Relaxed structures: YSc4InN6

In YSc4InN6, every In atom was replaced by Al or Ga. Each began in the structure of YSc4InN6, and the atoms and the lattice relaxed within its symmetry.

YSc4InN6 (P-3m1), relaxed in LDA (GPAW):
{"group": "P-3m1", "cell": {"a": 3.205, "c": 15.577}, "sites": [["In", "1a", 0, 0, 0], ["N", "2c", 0, 0, 0.2459], ["N", "2d", "1/3", "2/3", 0.4081], ["N", "2d", "1/3", "2/3", 0.9134], ["Sc", "2d", "1/3", "2/3", 0.1644], ["Sc", "2d", "1/3", "2/3", 0.6732], ["Y", "1b", 0, 0, 0.5]]}

YSc4InN6 (P-3m1), relaxed in r2SCAN-L (VASP):
{"group": "P-3m1", "cell": {"a": 3.256, "c": 15.853}, "sites": [["In", "1a", 0, 0, 0], ["N", "2c", 0, 0, 0.2462], ["N", "2d", "1/3", "2/3", 0.4085], ["N", "2d", "1/3", "2/3", 0.9135], ["Sc", "2d", "1/3", "2/3", 0.1647], ["Sc", "2d", "1/3", "2/3", 0.6728], ["Y", "1b", 0, 0, 0.5]]}

YSc4AlN6 (P-3m1), relaxed in PBEsol (VASP):
{"group": "P-3m1", "cell": {"a": 3.17, "c": 15.472}, "sites": [["Al", "1a", 0, 0, 0], ["N", "2c", 0, 0, 0.2389], ["N", "2d", "1/3", "2/3", 0.4057], ["N", "2d", "1/3", "2/3", 0.9277], ["Sc", "2d", "1/3", "2/3", 0.1553], ["Sc", "2d", "1/3", "2/3", 0.6778], ["Y", "1b", 0, 0, 0.5]]}

YSc4AlN6 (P-3m1), relaxed in LDA (GPAW):
{"group": "P-3m1", "cell": {"a": 3.137, "c": 15.313}, "sites": [["Al", "1a", 0, 0, 0], ["N", "2c", 0, 0, 0.2388], ["N", "2d", "1/3", "2/3", 0.4053], ["N", "2d", "1/3", "2/3", 0.9274], ["Sc", "2d", "1/3", "2/3", 0.1553], ["Sc", "2d", "1/3", "2/3", 0.678], ["Y", "1b", 0, 0, 0.5]]}

YSc4AlN6 (P-3m1), relaxed in r2SCAN-L (VASP):
{"group": "P-3m1", "cell": {"a": 3.184, "c": 15.541}, "sites": [["Al", "1a", 0, 0, 0], ["N", "2c", 0, 0, 0.2386], ["N", "2d", "1/3", "2/3", 0.4056], ["N", "2d", "1/3", "2/3", 0.9283], ["Sc", "2d", "1/3", "2/3", 0.1549], ["Sc", "2d", "1/3", "2/3", 0.6779], ["Y", "1b", 0, 0, 0.5]]}

YSc4GaN6 (P-3m1), relaxed in PBEsol (VASP):
{"group": "P-3m1", "cell": {"a": 3.194, "c": 15.475}, "sites": [["Ga", "1a", 0, 0, 0], ["N", "2c", 0, 0, 0.2399], ["N", "2d", "1/3", "2/3", 0.4061], ["N", "2d", "1/3", "2/3", 0.9243], ["Sc", "2d", "1/3", "2/3", 0.1565], ["Sc", "2d", "1/3", "2/3", 0.6771], ["Y", "1b", 0, 0, 0.5]]}

YSc4GaN6 (P-3m1), relaxed in LDA (GPAW):
{"group": "P-3m1", "cell": {"a": 3.162, "c": 15.319}, "sites": [["Ga", "1a", 0, 0, 0], ["N", "2c", 0, 0, 0.2399], ["N", "2d", "1/3", "2/3", 0.4058], ["N", "2d", "1/3", "2/3", 0.9237], ["Sc", "2d", "1/3", "2/3", 0.1566], ["Sc", "2d", "1/3", "2/3", 0.6773], ["Y", "1b", 0, 0, 0.5]]}

YSc4GaN6 (P-3m1), relaxed in r2SCAN-L (VASP):
{"group": "P-3m1", "cell": {"a": 3.211, "c": 15.562}, "sites": [["Ga", "1a", 0, 0, 0], ["N", "2c", 0, 0, 0.24], ["N", "2d", "1/3", "2/3", 0.4062], ["N", "2d", "1/3", "2/3", 0.9243], ["Sc", "2d", "1/3", "2/3", 0.1566], ["Sc", "2d", "1/3", "2/3", 0.677], ["Y", "1b", 0, 0, 0.5]]}

YSc4GaN6 (P-3m1), held on the lattice of YSc4InN6, relaxed in r2SCAN (VASP):
{"group": "P-3m1", "cell": {"a": 3.262, "c": 15.877}, "sites": [["Ga", "1a", 0, 0, 0], ["N", "2c", 0, 0, 0.2402], ["N", "2d", "1/3", "2/3", 0.4067], ["N", "2d", "1/3", "2/3", 0.9243], ["Sc", "2d", "1/3", "2/3", 0.1567], ["Sc", "2d", "1/3", "2/3", 0.6767], ["Y", "1b", 0, 0, 0.5]]}

YSc4GaN6 (P-3m1), held on the lattice of YSc4InN6, relaxed in PBEsol (VASP):
{"group": "P-3m1", "cell": {"a": 3.239, "c": 15.751}, "sites": [["Ga", "1a", 0, 0, 0], ["N", "2c", 0, 0, 0.2404], ["N", "2d", "1/3", "2/3", 0.4066], ["N", "2d", "1/3", "2/3", 0.9238], ["Sc", "2d", "1/3", "2/3", 0.157], ["Sc", "2d", "1/3", "2/3", 0.6766], ["Y", "1b", 0, 0, 0.5]]}

YSc4GaN6 (P-3m1), held on the lattice of YSc4InN6, relaxed in LDA (GPAW):
{"group": "P-3m1", "cell": {"a": 3.205, "c": 15.577}, "sites": [["Ga", "1a", 0, 0, 0], ["N", "2c", 0, 0, 0.2403], ["N", "2d", "1/3", "2/3", 0.4063], ["N", "2d", "1/3", "2/3", 0.9234], ["Sc", "2d", "1/3", "2/3", 0.1569], ["Sc", "2d", "1/3", "2/3", 0.6769], ["Y", "1b", 0, 0, 0.5]]}

YSc4GaN6 (P-3m1), held on the lattice of YSc4InN6, relaxed in r2SCAN-L (VASP):
{"group": "P-3m1", "cell": {"a": 3.256, "c": 15.852}, "sites": [["Ga", "1a", 0, 0, 0], ["N", "2c", 0, 0, 0.2407], ["N", "2d", "1/3", "2/3", 0.4068], ["N", "2d", "1/3", "2/3", 0.9237], ["Sc", "2d", "1/3", "2/3", 0.1573], ["Sc", "2d", "1/3", "2/3", 0.6763], ["Y", "1b", 0, 0, 0.5]]}
